Relaxed structures: VReS4

Biaxial strain was applied to VReS4 in the (0001) plane. Positive strain is tensile. The atoms and the rest of the lattice relaxed, so that the only stress is the imposed one.

VReS4 (P-3m1), +0.5% biaxial strain in the (0001) plane, spin-polarized, relaxed in PBE+D3(BJ) (VASP):
{"group": "P-3m1", "cell": {"a": 3.149, "c": 23.055}, "sites": [["Re", "2d", "1/3", "2/3", 0.1265], ["S", "2d", "1/3", "2/3", 0.311], ["S", "2d", "1/3", "2/3", 0.4387], ["S", "2d", "1/3", "2/3", 0.8065], ["S", "2d", "1/3", "2/3", 0.942], ["V", "2d", "1/3", "2/3", 0.6248]]}

VReS4 (P-3m1), +1% biaxial strain in the (0001) plane, spin-polarized, relaxed in PBE+D3(BJ) (VASP):
{"group": "P-3m1", "cell": {"a": 3.165, "c": 23.005}, "sites": [["Re", "2d", "1/3", "2/3", 0.1263], ["S", "2d", "1/3", "2/3", 0.311], ["S", "2d", "1/3", "2/3", 0.4386], ["S", "2d", "1/3", "2/3", 0.8069], ["S", "2d", "1/3", "2/3", 0.9417], ["V", "2d", "1/3", "2/3", 0.6248]]}

VReS4 (P-3m1), +1.5% biaxial strain in the (0001) plane, spin-polarized, relaxed in PBE+D3(BJ) (VASP):
{"group": "P-3m1", "cell": {"a": 3.18, "c": 22.953}, "sites": [["Re", "2d", "1/3", "2/3", 0.1262], ["S", "2d", "1/3", "2/3", 0.311], ["S", "2d", "1/3", "2/3", 0.4385], ["S", "2d", "1/3", "2/3", 0.8073], ["S", "2d", "1/3", "2/3", 0.9415], ["V", "2d", "1/3", "2/3", 0.6248]]}

VReS4 (P-3m1), +1.5% biaxial strain in the (0001) plane, other dimensions held, spin-polarized, relaxed in PBE+D3(BJ) (VASP):
{"group": "P-3m1", "cell": {"a": 3.18, "c": 23.121}, "sites": [["Re", "2d", "1/3", "2/3", 0.1262], ["S", "2d", "1/3", "2/3", 0.3112], ["S", "2d", "1/3", "2/3", 0.438], ["S", "2d", "1/3", "2/3", 0.8077], ["S", "2d", "1/3", "2/3", 0.941], ["V", "2d", "1/3", "2/3", 0.625]]}
